Relaxed structures: Ni4AgZn5

A uniaxial stress strained Ni4AgZn5 along [110]. Positive strain is tensile. Indices refer to the conventional cell of the ordered crystal (P4/mmm). The atoms and the rest of the lattice relaxed, so that the only stress is the imposed one.

Ni4AgZn5 (P4/mmm), -1.5% uniaxial strain along [110], relaxed in PBE (GPAW):
{"group": "Cmmm", "cell": {"a": 3.818, "b": 3.879, "c": 17.326}, "sites": [["Ag", "2a", 0, 0, 0], ["Ni", "4k", 0, 0, 0.217], ["Ni", "4k", 0, 0, 0.4058], ["Zn", "2c", 0, 0.5, 0.5], ["Zn", "4l", 0, 0.5, 0.1232], ["Zn", "4l", 0, 0.5, 0.3119]]}

Ni4AgZn5 (P4/mmm), -0.75% uniaxial strain along [110], relaxed in PBE (GPAW):
{"group": "Cmmm", "cell": {"a": 3.847, "b": 3.877, "c": 17.234}, "sites": [["Ag", "2a", 0, 0, 0], ["Ni", "4k", 0, 0, 0.2171], ["Ni", "4k", 0, 0, 0.4058], ["Zn", "2c", 0, 0.5, 0.5], ["Zn", "4l", 0, 0.5, 0.1233], ["Zn", "4l", 0, 0.5, 0.312]]}

Ni4AgZn5 (P4/mmm), +0.75% uniaxial strain along [110], relaxed in PBE (GPAW):
{"group": "Cmmm", "cell": {"a": 3.88, "b": 3.905, "c": 17.015}, "sites": [["Ag", "2a", 0, 0, 0], ["Ni", "4k", 0, 0, 0.2172], ["Ni", "4k", 0, 0, 0.4059], ["Zn", "2c", 0, 0.5, 0.5], ["Zn", "4l", 0, 0.5, 0.1233], ["Zn", "4l", 0, 0.5, 0.312]]}

Ni4AgZn5 (P4/mmm), +1.5% uniaxial strain along [110], relaxed in PBE (GPAW):
{"group": "Cmmm", "cell": {"a": 3.886, "b": 3.934, "c": 16.89}, "sites": [["Ag", "2a", 0, 0, 0], ["Ni", "4k", 0, 0, 0.2173], ["Ni", "4k", 0, 0, 0.406], ["Zn", "2c", 0, 0.5, 0.5], ["Zn", "4l", 0, 0.5, 0.1233], ["Zn", "4l", 0, 0.5, 0.3121]]}

Ni4AgZn5 (P4/mmm), +1.5% uniaxial strain along [110], relaxed in r2SCAN (VASP):
{"group": "Cmmm", "cell": {"a": 3.865, "b": 3.917, "c": 16.488}, "sites": [["Ag", "2a", 0, 0, 0], ["Ni", "4k", 0, 0, 0.2181], ["Ni", "4k", 0, 0, 0.4063], ["Zn", "2c", 0, 0.5, 0.5], ["Zn", "4l", 0, 0.5, 0.1243], ["Zn", "4l", 0, 0.5, 0.3126]]}

Ni4AgZn5 (P4/mmm), +1.5% uniaxial strain along [110], other dimensions held, relaxed in PBE (GPAW):
{"group": "Cmmm", "cell": {"a": 3.876, "b": 3.934, "c": 17.134}, "sites": [["Ag", "2a", 0, 0, 0], ["Ni", "4k", 0, 0, 0.2176], ["Ni", "4k", 0, 0, 0.4061], ["Zn", "2c", 0, 0.5, 0.5], ["Zn", "4l", 0, 0.5, 0.1239], ["Zn", "4l", 0, 0.5, 0.3124]]}
